Crystal record: Sn4SeS4 (I4/m)

Sn4SeS4 was modelled from Sn4S5 (I4/m) by replacing 20% of the S by Se in an ordered pattern.

We optimised the atoms and lattice with plane-wave r2SCAN in VASP, keeping the symmetry. We then ran the hybrid HSE06 (VASP) on the result. For comparison we relaxed it with PBEsol (GPAW) and the machine-learned potential MACE-MPA-0.

Computing times, on virtual CPUs of a shared AMD EPYC server
Method | k-points | One run
r2SCAN (VASP) | 6×6×6 | not given
r2SCAN (GPAW) | 6×6×6 | 9.2 min on 8 CPUs
PBEsol (GPAW) | 6×6×6 | 3.4 min on 2 CPUs
MS-B86bl (VASP) | 6×6×6 | not given
revTPSS (VASP) | 6×6×6 | not given
HSE06 (VASP) | 6×6×6 | not given
MACE-MPA-0 | n/a | under 1 s on 1 CPU
One run is the wall time to compute the 9-atom cell from scratch, at fixed geometry with those k-points, plus any analysis of its bands, orbitals and charges, which differs between methods. HSE06 (VASP) takes its exact exchange from every second k-point along each axis.

The formation energy's elemental references include the S8 molecule. HSE06 tends to make a metal's bands too wide and its moments too large, so a GGA is often nearer to measurement. The density of states is a broadened average over interpolated bands, and can be 20% or more from the value at the Fermi level itself.

Formation energy (eV/atom): r2SCAN gives −0.388, PBEsol gives −0.419, MACE-MPA-0 gives −0.377
Volume per atom (Å³): r2SCAN gives 25.27, PBEsol gives 24.43, MACE-MPA-0 gives 25.62
Bulk modulus (GPa): MACE-MPA-0 gives 48
Density of states within 0.4 eV of E_F (states/eV per atom): r2SCAN gives 0.37, HSE06 gives 0.32, PBEsol gives 0.40

It has no band gap in r2SCAN, and the states at the Fermi level are mainly S p and Sn s. It has none in HSE06 either.

At 0 K, MACE-MPA-0 finds no imaginary vibration in a supercell of 72 atoms.

The crystal is tetragonal (I4/m). Its primitive cell in fractional coordinates:
a, b, c = 6.962, 6.962, 6.962 Å; α, β, γ = 99.29°, 99.29°, 132.62°
Se 0 0 0
S 0.1835 0.6006 0.7841
S 0.8165 0.3994 0.2159
S 0.3994 0.1835 0.5829
S 0.6006 0.8165 0.4171
Sn 0.0954 0.2987 0.3941
Sn 0.9046 0.7013 0.6059
Sn 0.7013 0.0954 0.7967
Sn 0.2987 0.9046 0.2033